Relaxed structures: ZnGeN2

In ZnGeN2, one Zn atom in 7 was replaced by Li, Mg or In. All runs used one cell of 28 atoms, in which the atoms and the lattice relaxed.

Li substituting for Zn in ZnGeN2 (R-3m), 1 in 7, relaxed in r2SCAN (VASP):
{"group": "R-3", "cell": {"a": 7.819, "c": 15.002}, "sites": [["Ge", "3b", 0, 0, 0.5], ["Ge", "18f", 0.0462, 0.8093, 0.1656], ["Li", "3a", 0, 0, 0], ["N", "6c", 0, 0, 0.2391], ["N", "18f", 0.0476, 0.805, 0.9058], ["N", "18f", 0.0481, 0.8108, 0.4265], ["Zn", "18f", 0.0521, 0.8083, 0.6663]]}

Li substituting for Zn in ZnGeN2 (R-3m), 1 in 7, relaxed in PBEsol (VASP):
{"group": "R-3", "cell": {"a": 7.818, "c": 14.98}, "sites": [["Ge", "3b", 0, 0, 0.5], ["Ge", "18f", 0.0462, 0.2372, 0.1656], ["Li", "3a", 0, 0, 0], ["N", "6c", 0, 0, 0.2394], ["N", "18f", 0.0476, 0.2431, 0.9061], ["N", "18f", 0.0484, 0.2373, 0.4261], ["Zn", "18f", 0.0516, 0.2433, 0.6666]]}

Mg substituting for Zn in ZnGeN2 (R-3m), 1 in 7, relaxed in r2SCAN (VASP):
{"group": "R-3", "cell": {"a": 7.824, "c": 15.071}, "sites": [["Ge", "3b", 0, 0, 0.5], ["Ge", "18f", 0.0464, 0.8078, 0.1669], ["Mg", "3a", 0, 0, 0], ["N", "6c", 0, 0, 0.239], ["N", "18f", 0.0479, 0.8092, 0.9069], ["N", "18f", 0.0486, 0.8102, 0.4272], ["Zn", "18f", 0.0471, 0.8099, 0.6668]]}

Mg substituting for Zn in ZnGeN2 (R-3m), 1 in 7, relaxed in PBEsol (VASP):
{"group": "R-3", "cell": {"a": 7.822, "c": 15.062}, "sites": [["Ge", "3b", 0, 0, 0.5], ["Ge", "18f", 0.0464, 0.8079, 0.167], ["Mg", "3a", 0, 0, 0], ["N", "6c", 0, 0, 0.2393], ["N", "18f", 0.048, 0.8087, 0.9071], ["N", "18f", 0.0486, 0.8102, 0.4268], ["Zn", "18f", 0.0467, 0.8095, 0.6666]]}

In substituting for Zn in ZnGeN2 (R-3m), 1 in 7, relaxed in r2SCAN (VASP):
{"group": "R-3", "cell": {"a": 7.914, "c": 15.267}, "sites": [["Ge", "3b", 0, 0, 0.5], ["Ge", "18f", 0.0492, 0.8087, 0.1682], ["In", "3a", 0, 0, 0], ["N", "6c", 0, 0, 0.2399], ["N", "18f", 0.0476, 0.8095, 0.4268], ["N", "18f", 0.0478, 0.8082, 0.9058], ["Zn", "18f", 0.041, 0.811, 0.6668]]}

In substituting for Zn in ZnGeN2 (R-3m), 1 in 7, relaxed in PBEsol (VASP):
{"group": "R-3", "cell": {"a": 7.908, "c": 15.249}, "sites": [["Ge", "3b", 0, 0, 0.5], ["Ge", "18f", 0.0493, 0.2403, 0.1682], ["In", "3a", 0, 0, 0], ["N", "6c", 0, 0, 0.2402], ["N", "18f", 0.0473, 0.238, 0.4265], ["N", "18f", 0.0479, 0.2398, 0.906], ["Zn", "18f", 0.0412, 0.2302, 0.6667]]}
